Computed properties of Ta6VCrMn8 (I4/mmm)

Ta6VCrMn8 was built from Ti3VMn4 (P4/mmm) by replacing 50% of the V by Cr in an ordered pattern, then replacing Ti by Ta.

Method
PBEsol: plane-wave DFT (our DFT code), gave the structure
HSE06: hybrid DFT (our DFT code), relaxed for itself
PET-OMat-S: machine-learned potential, relaxed for itself

Computing times, on virtual CPUs of a shared AMD EPYC server
Method | k-points | One run
PBEsol (our DFT code) | 7×7×7 | 1.7 min on 1 CPU
SCAN+rVV10 (VASP) | 7×7×7 | not given
r2SCAN (our DFT code) | 7×7×7 | 1.9 min on 1 CPU
HSE06 (our DFT code) | 7×7×7 | 69 s on 16 CPUs
HSE12 (our DFT code) | 7×7×7 | 86 s on 16 CPUs
PET-OMat-S | n/a | under 1 s on 1 CPU
PBEsol+DMFT (w2dynamics) | 8×8×8 | not given
One run is the wall time to compute the 16-atom cell from scratch, at fixed geometry with those k-points, plus any analysis of its bands, orbitals and charges, which differs between methods. DMFT's k-points and times are for primitive cells, which can have fewer atoms, and one run covers its bands and all the iterations of its loop.

The properties listed below are for a state with no moment on Cr or Mn. The formation energy's elemental references include antiferromagnetic fcc Mn. HSE06 tends to make a metal's bands too wide and its moments too large, so a GGA is often nearer to measurement. The density of states is a broadened average over interpolated bands, and can be 20% or more from the value at the Fermi level itself.

Structure
The crystal is tetragonal (I4/mmm). Its primitive cell in extended XYZ format, in Å:
16
Lattice="-2.9796 2.9796 0 -2.9796 -2.9796 0 2.9796 0 11.9004" pbc="T T T"
Ta -2.98 0 11.9
Ta -2.98 0 0
Ta 0 0 3.051
Ta -2.98 0 3.048
Ta 0 0 8.85
Ta -2.98 0 8.853
Cr 0 0 5.95
V -2.98 0 5.95
Mn -1.49 -1.49 1.528
Mn -1.49 1.49 1.528
Mn -1.49 -1.49 10.372
Mn -1.49 1.49 10.372
Mn -1.49 -1.49 4.587
Mn -1.49 1.49 4.587
Mn -1.49 -1.49 7.314
Mn -1.49 1.49 7.314

Properties
Property | PBEsol | HSE06 | PET-OMat-S
Formation energy (eV/atom) | −0.201 | 0.565 | −0.210
Volume per atom (Å³) | 13.21 | 13.41 | 13.70
Bulk modulus (GPa) | 260 | 259 | 204
Density of states within 0.4 eV of E_F (states/eV per atom) | 0.68 | 0.30 | n/a
Shear modulus (GPa) | 110 | 153 | 101
Debye temperature from elasticity (K) | 412 | 485 | 397

It has no band gap in PBEsol. It has none in HSE06 or HSE12 either. Dynamical mean-field theory (PBEsol+DMFT in w2dynamics; U = 4.5 eV and J = 0.7 eV on Cr d; U = 6 eV and J = 0.76 eV on Mn d; U = 4.9 eV and J = 0.64 eV on V d) describes the paramagnet at 600 K. Such results depend on U and J. The paramagnet is a Fermi liquid. It has a mass enhancement of 1.3 and no large unscreened d moment.

Stability
At 0 K, PBEsol finds no imaginary vibration at the zone centre.